Relaxed structures: BiSBr

Biaxial strain was applied to BiSBr in the (100) plane. Positive strain is tensile. The atoms and the rest of the lattice relaxed, so that the only stress is the imposed one.

BiSBr (Pnma), relaxed in PBE+D3 (SIESTA):
{"group": "Pnma", "cell": {"a": 8.348, "b": 4.165, "c": 9.598}, "sites": [["Bi", "4c", 0.1426, 0.25, 0.8657], ["Br", "4c", 0.0004, 0.75, 0.6673], ["S", "4c", 0.1649, 0.75, 0.0568]]}

BiSBr (Pnma), -3% biaxial strain in the (100) plane, relaxed in PBE+D3 (SIESTA):
{"group": "Pnma", "cell": {"a": 8.586, "b": 4.04, "c": 9.311}, "sites": [["Bi", "4c", 0.1407, 0.25, 0.8606], ["Br", "4c", 0.0014, 0.25, 0.3421], ["S", "4c", 0.1603, 0.75, 0.0616]]}

BiSBr (Pnma), -1.5% biaxial strain in the (100) plane, relaxed in PBE+D3 (SIESTA):
{"group": "Pnma", "cell": {"a": 8.465, "b": 4.103, "c": 9.455}, "sites": [["Bi", "4c", 0.1417, 0.25, 0.8631], ["Br", "4c", 0.0005, 0.25, 0.3377], ["S", "4c", 0.1626, 0.75, 0.0591]]}

BiSBr (Pnma), +1.5% biaxial strain in the (100) plane, relaxed in PBE+D3(BJ) (VASP):
{"group": "Pnma", "cell": {"a": 8.053, "b": 4.115, "c": 9.874}, "sites": [["Bi", "4c", 0.142, 0.25, 0.8702], ["Br", "4c", 0.009, 0.25, 0.3225], ["S", "4c", 0.1697, 0.75, 0.0521]]}

BiSBr (Pnma), +1.5% biaxial strain in the (100) plane, relaxed in PBE+D3 (SIESTA):
{"group": "Pnma", "cell": {"a": 8.23, "b": 4.228, "c": 9.743}, "sites": [["Bi", "4c", 0.1435, 0.25, 0.8684], ["Br", "4c", 0.0015, 0.75, 0.6728], ["S", "4c", 0.1675, 0.75, 0.0544]]}

BiSBr (Pnma), +3% biaxial strain in the (100) plane, relaxed in PBE+D3(BJ) (VASP):
{"group": "Pnma", "cell": {"a": 7.952, "b": 4.176, "c": 10.02}, "sites": [["Bi", "4c", 0.1419, 0.25, 0.8725], ["Br", "4c", 0.0083, 0.25, 0.3167], ["S", "4c", 0.1724, 0.75, 0.0495]]}

BiSBr (Pnma), +3% biaxial strain in the (100) plane, relaxed in PBE+D3 (SIESTA):
{"group": "Pnma", "cell": {"a": 8.112, "b": 4.29, "c": 9.887}, "sites": [["Bi", "4c", 0.1444, 0.25, 0.8712], ["Br", "4c", 0.0027, 0.75, 0.6788], ["S", "4c", 0.1703, 0.75, 0.0522]]}

BiSBr (Pnma), +3% biaxial strain in the (100) plane, other dimensions held, relaxed in PBE+D3(BJ) (VASP):
{"group": "Pnma", "cell": {"a": 8.151, "b": 4.176, "c": 10.02}, "sites": [["Bi", "4c", 0.1347, 0.25, 0.8701], ["Br", "4c", 0.0106, 0.25, 0.318], ["S", "4c", 0.1699, 0.75, 0.0478]]}

BiSBr (Pnma), +3% biaxial strain in the (100) plane, other dimensions held, relaxed in PBE+D3 (SIESTA):
{"group": "Pnma", "cell": {"a": 8.347, "b": 4.29, "c": 9.887}, "sites": [["Bi", "4c", 0.1361, 0.25, 0.8685], ["Br", "4c", 0.0022, 0.75, 0.6768], ["S", "4c", 0.1676, 0.75, 0.0507]]}
